Sr2MgSn2O7 (P-421m)

Sr2MgSn2O7 was modelled from Sr2MgGe2O7 (P-421m) by replacing Ge by Sn.

The geometry is from r2SCAN (VASP, 520 eV cutoff) under symmetry constraints. Single-point runs followed with the hybrid HSE03 (VASP). Values from PBEsol (VASP) and the machine-learned potential SevenNet-0 follow a separate relaxation.

Computing times, on virtual CPUs of a shared server
Method | k-points | One run
r2SCAN (VASP) | 3×3×4 | not given
r2SCAN (GPAW) | 3×3×4 | 41 min on 8 CPUs
PBEsol (VASP) | 3×3×4 | not given
LAK (VASP) | 3×3×4 | not given
HSE03 (VASP) | 2×2×2 | not given
SevenNet-0 | n/a | under 1 s on 1 CPU
One run is the wall time to compute the 24-atom cell from scratch, at fixed geometry with those k-points, plus any analysis of its bands, orbitals and charges, which differs between methods.

A machine-learned potential finds that this structure, once disturbed, distorts and gains at least 8 meV per atom.

The crystal is tetragonal, P-421m (No. 113), with a = 8.430 Å, c = 5.620 Å. Its sites are O 2c (0, 1/2, 0.192), 8f (0.157, 0.096, 0.797), 4e (0.364, 0.136, 0.312); Mg 2a (0, 0, 0); Sn 4e (0.149, 0.649, 0.031); Sr 4e (0.163, 0.337, 0.516). Sr has 6 O at 2.57 to 2.71 Å; Mg has 4 O at 1.93 Å; Sn has 4 O at 1.94 to 2.00 Å.

Band gap (eV): r2SCAN gives 2.89, HSE03 gives 3.70, PBEsol gives 2.28
Formation energy (eV/atom): r2SCAN gives −2.381, PBEsol gives −2.227, SevenNet-0 gives −2.202
Volume per atom (Å³): r2SCAN gives 16.64, PBEsol gives 16.50, SevenNet-0 gives 17.24
Harmonic-mean electron mass (m_e): r2SCAN gives 0.419, PBEsol gives 0.382

In r2SCAN the gap is direct; the valence edge is mainly O p; the conduction edge is mainly O p, Sn s and O s.

At 0 K, SevenNet-0 finds it unstable, with imaginary vibration at the zone centre (down to 65i cm⁻¹).